Relaxed structures: ZrN

In ZrN, every Zr atom was replaced by Ti, Nb or Hf. Each began in the structure of ZrN, and the atoms and the lattice relaxed within its symmetry.

TiN (Fm-3m), held on the lattice of ZrN, relaxed in PBE (GPAW):
{"group": "Fm-3m", "cell": {"a": 4.584}, "sites": [["N", "4a", 0, 0, 0], ["Ti", "4b", 0, 0, 0.5]]}
